Relaxed structures: Si5C3Ge2

Biaxial strain was applied to Si5C3Ge2 in the (001) plane. Positive strain is tensile. Indices refer to the conventional cell of the ordered crystal (I-4m2). The atoms and the rest of the lattice relaxed, so that the only stress is the imposed one.

Si5C3Ge2 (I-4m2), relaxed in PBEsol (our DFT code):
{"group": "I-4m2", "cell": {"a": 3.331, "c": 24.87}, "sites": [["C", "2a", 0, 0, 0], ["C", "4e", 0, 0, 0.4181], ["Ge", "4e", 0, 0, 0.1873], ["Si", "2d", 0, 0.5, 0.75], ["Si", "4f", 0, 0.5, 0.1218], ["Si", "4f", 0, 0.5, 0.5411]]}

Si5C3Ge2 (I-4m2), relaxed in r2SCAN (our DFT code):
{"group": "I-4m2", "cell": {"a": 3.371, "c": 24.508}, "sites": [["C", "2b", 0, 0, 0.5], ["C", "4e", 0, 0, 0.0825], ["Ge", "4e", 0, 0, 0.3122], ["Si", "2c", 0, 0.5, 0.25], ["Si", "4f", 0, 0.5, 0.0414], ["Si", "4f", 0, 0.5, 0.6237]]}

Si5C3Ge2 (I-4m2), relaxed in r2SCAN-L (VASP):
{"group": "I-4m2", "cell": {"a": 3.378, "c": 24.491}, "sites": [["C", "2b", 0, 0, 0.5], ["C", "4e", 0, 0, 0.0823], ["Ge", "4e", 0, 0, 0.3123], ["Si", "2c", 0, 0.5, 0.25], ["Si", "4f", 0, 0.5, 0.0413], ["Si", "4f", 0, 0.5, 0.6238]]}

Si5C3Ge2 (I-4m2), relaxed in HSE06 (our DFT code):
{"group": "I-4m2", "cell": {"a": 3.378, "c": 24.374}, "sites": [["C", "2b", 0, 0, 0.5], ["C", "4e", 0, 0, 0.0821], ["Ge", "4e", 0, 0, 0.3125], ["Si", "2c", 0, 0.5, 0.25], ["Si", "4f", 0, 0.5, 0.0411], ["Si", "4f", 0, 0.5, 0.6235]]}

Si5C3Ge2 (I-4m2), relaxed in HISS (our DFT code):
{"group": "I-4m2", "cell": {"a": 3.374, "c": 24.15}, "sites": [["C", "2b", 0, 0, 0.5], ["C", "4e", 0, 0, 0.0822], ["Ge", "4e", 0, 0, 0.3123], ["Si", "2c", 0, 0.5, 0.25], ["Si", "4f", 0, 0.5, 0.0412], ["Si", "4f", 0, 0.5, 0.6244]]}

Si5C3Ge2 (I-4m2), -1.6% biaxial strain in the (001) plane, relaxed in PBEsol (our DFT code):
{"group": "I-4m2", "cell": {"a": 3.278, "c": 25.197}, "sites": [["C", "2b", 0, 0, 0.5], ["C", "4e", 0, 0, 0.0822], ["Ge", "4e", 0, 0, 0.3126], ["Si", "2c", 0, 0.5, 0.25], ["Si", "4f", 0, 0.5, 0.0412], ["Si", "4f", 0, 0.5, 0.6218]]}

Si5C3Ge2 (I-4m2), -1.6% biaxial strain in the (001) plane, relaxed in r2SCAN (our DFT code):
{"group": "I-4m2", "cell": {"a": 3.318, "c": 24.909}, "sites": [["C", "2b", 0, 0, 0.5], ["C", "4e", 0, 0, 0.0826], ["Ge", "4e", 0, 0, 0.3121], ["Si", "2c", 0, 0.5, 0.25], ["Si", "4f", 0, 0.5, 0.0414], ["Si", "4f", 0, 0.5, 0.6229]]}

Si5C3Ge2 (I-4m2), -1.6% biaxial strain in the (001) plane, relaxed in r2SCAN-L (VASP):
{"group": "I-4m2", "cell": {"a": 3.325, "c": 24.885}, "sites": [["C", "2b", 0, 0, 0.5], ["C", "4e", 0, 0, 0.0825], ["Ge", "4e", 0, 0, 0.3122], ["Si", "2c", 0, 0.5, 0.25], ["Si", "4f", 0, 0.5, 0.0414], ["Si", "4f", 0, 0.5, 0.6231]]}

Si5C3Ge2 (I-4m2), -1.6% biaxial strain in the (001) plane, relaxed in HSE06 (our DFT code):
{"group": "I-4m2", "cell": {"a": 3.324, "c": 24.779}, "sites": [["C", "2b", 0, 0, 0.5], ["C", "4e", 0, 0, 0.0823], ["Ge", "4e", 0, 0, 0.3124], ["Si", "2c", 0, 0.5, 0.25], ["Si", "4f", 0, 0.5, 0.0413], ["Si", "4f", 0, 0.5, 0.6227]]}

Si5C3Ge2 (I-4m2), -1.6% biaxial strain in the (001) plane, relaxed in HISS (our DFT code):
{"group": "I-4m2", "cell": {"a": 3.321, "c": 24.461}, "sites": [["C", "2b", 0, 0, 0.5], ["C", "4e", 0, 0, 0.0825], ["Ge", "4e", 0, 0, 0.3122], ["Si", "2c", 0, 0.5, 0.25], ["Si", "4f", 0, 0.5, 0.0414], ["Si", "4f", 0, 0.5, 0.6243]]}

Si5C3Ge2 (I-4m2), -0.8% biaxial strain in the (001) plane, relaxed in PBEsol (our DFT code):
{"group": "I-4m2", "cell": {"a": 3.305, "c": 25.061}, "sites": [["C", "2a", 0, 0, 0], ["C", "4e", 0, 0, 0.418], ["Ge", "4e", 0, 0, 0.1873], ["Si", "2d", 0, 0.5, 0.75], ["Si", "4f", 0, 0.5, 0.1217], ["Si", "4f", 0, 0.5, 0.5411]]}

Si5C3Ge2 (I-4m2), -0.8% biaxial strain in the (001) plane, relaxed in r2SCAN (our DFT code):
{"group": "I-4m2", "cell": {"a": 3.345, "c": 24.708}, "sites": [["C", "2b", 0, 0, 0.5], ["C", "4e", 0, 0, 0.0826], ["Ge", "4e", 0, 0, 0.3122], ["Si", "2c", 0, 0.5, 0.25], ["Si", "4f", 0, 0.5, 0.0414], ["Si", "4f", 0, 0.5, 0.6233]]}

Si5C3Ge2 (I-4m2), -0.8% biaxial strain in the (001) plane, relaxed in r2SCAN-L (VASP):
{"group": "I-4m2", "cell": {"a": 3.352, "c": 24.673}, "sites": [["C", "2b", 0, 0, 0.5], ["C", "4e", 0, 0, 0.0824], ["Ge", "4e", 0, 0, 0.3122], ["Si", "2c", 0, 0.5, 0.25], ["Si", "4f", 0, 0.5, 0.0413], ["Si", "4f", 0, 0.5, 0.6235]]}

Si5C3Ge2 (I-4m2), -0.8% biaxial strain in the (001) plane, relaxed in HSE06 (our DFT code):
{"group": "I-4m2", "cell": {"a": 3.351, "c": 24.553}, "sites": [["C", "2b", 0, 0, 0.5], ["C", "4e", 0, 0, 0.0822], ["Ge", "4e", 0, 0, 0.3124], ["Si", "2c", 0, 0.5, 0.25], ["Si", "4f", 0, 0.5, 0.0412], ["Si", "4f", 0, 0.5, 0.6232]]}

Si5C3Ge2 (I-4m2), -0.8% biaxial strain in the (001) plane, relaxed in HISS (our DFT code):
{"group": "I-4m2", "cell": {"a": 3.348, "c": 24.291}, "sites": [["C", "2b", 0, 0, 0.5], ["C", "4e", 0, 0, 0.0824], ["Ge", "4e", 0, 0, 0.3122], ["Si", "2c", 0, 0.5, 0.25], ["Si", "4f", 0, 0.5, 0.0413], ["Si", "4f", 0, 0.5, 0.6245]]}

Si5C3Ge2 (I-4m2), +0.8% biaxial strain in the (001) plane, relaxed in PBEsol (our DFT code):
{"group": "I-4m2", "cell": {"a": 3.358, "c": 24.67}, "sites": [["C", "2b", 0, 0, 0.5], ["C", "4e", 0, 0, 0.0818], ["Ge", "4e", 0, 0, 0.3127], ["Si", "2c", 0, 0.5, 0.25], ["Si", "4f", 0, 0.5, 0.041], ["Si", "4f", 0, 0.5, 0.6217]]}

Si5C3Ge2 (I-4m2), +0.8% biaxial strain in the (001) plane, relaxed in r2SCAN (our DFT code):
{"group": "I-4m2", "cell": {"a": 3.399, "c": 24.328}, "sites": [["C", "2b", 0, 0, 0.5], ["C", "4e", 0, 0, 0.0824], ["Ge", "4e", 0, 0, 0.3122], ["Si", "2c", 0, 0.5, 0.25], ["Si", "4f", 0, 0.5, 0.0413], ["Si", "4f", 0, 0.5, 0.6239]]}

Si5C3Ge2 (I-4m2), +0.8% biaxial strain in the (001) plane, relaxed in r2SCAN-L (VASP):
{"group": "I-4m2", "cell": {"a": 3.406, "c": 24.319}, "sites": [["C", "2a", 0, 0, 0], ["C", "4e", 0, 0, 0.4178], ["Ge", "4e", 0, 0, 0.1877], ["Si", "2d", 0, 0.5, 0.75], ["Si", "4f", 0, 0.5, 0.124], ["Si", "4f", 0, 0.5, 0.5412]]}

Si5C3Ge2 (I-4m2), +0.8% biaxial strain in the (001) plane, relaxed in HSE06 (our DFT code):
{"group": "I-4m2", "cell": {"a": 3.405, "c": 24.194}, "sites": [["C", "2b", 0, 0, 0.5], ["C", "4e", 0, 0, 0.0818], ["Ge", "4e", 0, 0, 0.3125], ["Si", "2c", 0, 0.5, 0.25], ["Si", "4f", 0, 0.5, 0.041], ["Si", "4f", 0, 0.5, 0.6238]]}

Si5C3Ge2 (I-4m2), +0.8% biaxial strain in the (001) plane, relaxed in HISS (our DFT code):
{"group": "I-4m2", "cell": {"a": 3.402, "c": 24.003}, "sites": [["C", "2b", 0, 0, 0.5], ["C", "4e", 0, 0, 0.082], ["Ge", "4e", 0, 0, 0.3124], ["Si", "2c", 0, 0.5, 0.25], ["Si", "4f", 0, 0.5, 0.0411], ["Si", "4f", 0, 0.5, 0.6243]]}

Si5C3Ge2 (I-4m2), +1.6% biaxial strain in the (001) plane, relaxed in PBEsol (our DFT code):
{"group": "I-4m2", "cell": {"a": 3.385, "c": 24.47}, "sites": [["C", "2b", 0, 0, 0.5], ["C", "4e", 0, 0, 0.0817], ["Ge", "4e", 0, 0, 0.3127], ["Si", "2c", 0, 0.5, 0.25], ["Si", "4f", 0, 0.5, 0.0409], ["Si", "4f", 0, 0.5, 0.6218]]}

Si5C3Ge2 (I-4m2), +1.6% biaxial strain in the (001) plane, relaxed in r2SCAN (our DFT code):
{"group": "I-4m2", "cell": {"a": 3.426, "c": 24.161}, "sites": [["C", "2b", 0, 0, 0.5], ["C", "4e", 0, 0, 0.0822], ["Ge", "4e", 0, 0, 0.3123], ["Si", "2c", 0, 0.5, 0.25], ["Si", "4f", 0, 0.5, 0.0412], ["Si", "4f", 0, 0.5, 0.624]]}

Si5C3Ge2 (I-4m2), +1.6% biaxial strain in the (001) plane, relaxed in r2SCAN-L (VASP):
{"group": "I-4m2", "cell": {"a": 3.433, "c": 24.159}, "sites": [["C", "2b", 0, 0, 0.5], ["C", "4e", 0, 0, 0.082], ["Ge", "4e", 0, 0, 0.3124], ["Si", "2c", 0, 0.5, 0.25], ["Si", "4f", 0, 0.5, 0.0411], ["Si", "4f", 0, 0.5, 0.6242]]}

Si5C3Ge2 (I-4m2), +1.6% biaxial strain in the (001) plane, relaxed in HSE06 (our DFT code):
{"group": "I-4m2", "cell": {"a": 3.432, "c": 24.043}, "sites": [["C", "2a", 0, 0, 0], ["C", "4e", 0, 0, 0.4184], ["Ge", "4e", 0, 0, 0.1875], ["Si", "2d", 0, 0.5, 0.75], ["Si", "4f", 0, 0.5, 0.1239], ["Si", "4f", 0, 0.5, 0.5409]]}

Si5C3Ge2 (I-4m2), +1.6% biaxial strain in the (001) plane, relaxed in HISS (our DFT code):
{"group": "I-4m2", "cell": {"a": 3.429, "c": 23.859}, "sites": [["C", "2b", 0, 0, 0.5], ["C", "4e", 0, 0, 0.0817], ["Ge", "4e", 0, 0, 0.3124], ["Si", "2c", 0, 0.5, 0.25], ["Si", "4f", 0, 0.5, 0.041], ["Si", "4f", 0, 0.5, 0.6242]]}

Si5C3Ge2 (I-4m2), +1.6% biaxial strain in the (001) plane, other dimensions held, relaxed in PBEsol (our DFT code):
{"group": "I-4m2", "cell": {"a": 3.385, "c": 24.869}, "sites": [["C", "2b", 0, 0, 0.5], ["C", "4e", 0, 0, 0.0818], ["Ge", "4e", 0, 0, 0.3126], ["Si", "2c", 0, 0.5, 0.25], ["Si", "4f", 0, 0.5, 0.041], ["Si", "4f", 0, 0.5, 0.6219]]}

Si5C3Ge2 (I-4m2), +1.6% biaxial strain in the (001) plane, other dimensions held, relaxed in r2SCAN (our DFT code):
{"group": "I-4m2", "cell": {"a": 3.426, "c": 24.505}, "sites": [["C", "2b", 0, 0, 0.5], ["C", "4e", 0, 0, 0.0825], ["Ge", "4e", 0, 0, 0.3121], ["Si", "2c", 0, 0.5, 0.25], ["Si", "4f", 0, 0.5, 0.0413], ["Si", "4f", 0, 0.5, 0.6242]]}

Si5C3Ge2 (I-4m2), +1.6% biaxial strain in the (001) plane, other dimensions held, relaxed in r2SCAN-L (VASP):
{"group": "I-4m2", "cell": {"a": 3.433, "c": 24.486}, "sites": [["C", "2b", 0, 0, 0.5], ["C", "4e", 0, 0, 0.0823], ["Ge", "4e", 0, 0, 0.3122], ["Si", "2c", 0, 0.5, 0.25], ["Si", "4f", 0, 0.5, 0.0412], ["Si", "4f", 0, 0.5, 0.6244]]}

Si5C3Ge2 (I-4m2), +1.6% biaxial strain in the (001) plane, other dimensions held, relaxed in HSE06 (our DFT code):
{"group": "I-4m2", "cell": {"a": 3.432, "c": 24.373}, "sites": [["C", "2b", 0, 0, 0.5], ["C", "4e", 0, 0, 0.0819], ["Ge", "4e", 0, 0, 0.3123], ["Si", "2c", 0, 0.5, 0.25], ["Si", "4f", 0, 0.5, 0.0411], ["Si", "4f", 0, 0.5, 0.6242]]}

Si5C3Ge2 (I-4m2), +1.6% biaxial strain in the (001) plane, other dimensions held, relaxed in HISS (our DFT code):
{"group": "I-4m2", "cell": {"a": 3.429, "c": 24.139}, "sites": [["C", "2b", 0, 0, 0.5], ["C", "4e", 0, 0, 0.082], ["Ge", "4e", 0, 0, 0.3123], ["Si", "2c", 0, 0.5, 0.25], ["Si", "4f", 0, 0.5, 0.0411], ["Si", "4f", 0, 0.5, 0.6245]]}
